Relaxed structures: GeSe2

Films of GeSe2 with (110) faces were cut to different thicknesses. Each has the bulk's composition, and bare surfaces. The in-plane lattice was held at the bulk's, and all atoms relaxed.

The (110) surface of GeSe2 (I-42d), 8.1 Å film, relaxed in PBEsol (GPAW):
12
Lattice="6.3117 -0.0012 0 -1.0523 6.2234 0 0 0 19.1373" pbc="T T F"
Se 5.092 1.2 5.567
Se 1.684 3.847 6.586
Ge -0.397 2.742 6.846
Se 2.333 0.738 8.461
Ge 2.685 3.08 8.599
Se 4.908 3.947 8.586
Ge 2.159 6.191 10.538
Se 5.434 0.835 10.551
Se 1.806 3.85 10.677
Ge -0.923 5.854 12.292
Se 2.21 0.736 12.551
Se 4.566 4.312 13.571

The (110) surface of GeSe2 (I-42d), 12.2 Å film, relaxed in PBEsol (GPAW):
18
Lattice="6.3117 -0.0012 0 -1.0523 6.2234 0 0 0 23.2115" pbc="T T F"
Se 5.08 1.202 5.599
Se 1.704 3.838 6.555
Ge -0.381 2.75 6.856
Se 2.317 0.768 8.477
Ge 2.711 3.11 8.579
Se 4.932 3.976 8.59
Se 5.36 0.769 10.598
Se 1.718 3.842 10.616
Ge 2.067 6.19 10.57
Se 2.204 0.769 12.613
Se 4.874 3.841 12.595
Ge 5.223 6.189 12.641
Ge -0.445 3.111 14.632
Se 1.776 3.976 14.622
Se 5.473 0.767 14.735
Ge 2.774 2.749 16.356
Se 4.86 3.837 16.656
Se 1.924 1.203 17.612

The (110) surface of GeSe2 (I-42d), 14.3 Å film, relaxed in PBEsol (GPAW):
21
Lattice="6.3117 -0.0012 0 -1.0523 6.2234 0 0 0 25.2487" pbc="T T F"
Se 5.072 1.291 5.541
Se 1.731 3.858 6.542
Ge -0.368 2.796 6.833
Se 2.351 0.783 8.466
Ge 2.733 3.128 8.568
Se 4.955 3.992 8.593
Se 5.397 0.771 10.574
Se 1.736 3.86 10.603
Ge 2.097 6.206 10.563
Se 2.247 0.787 12.612
Se 4.858 3.876 12.637
Ge -1.049 6.22 12.624
Se 1.742 3.867 14.646
Se 5.398 0.772 14.675
Ge -0.511 3.121 14.686
Se 2.148 0.671 16.655
Ge 2.631 3.006 16.68
Se 4.878 3.773 16.782
Ge 2.442 6.12 18.416
Se 1.744 3.873 18.706
Se 4.832 1.006 19.708
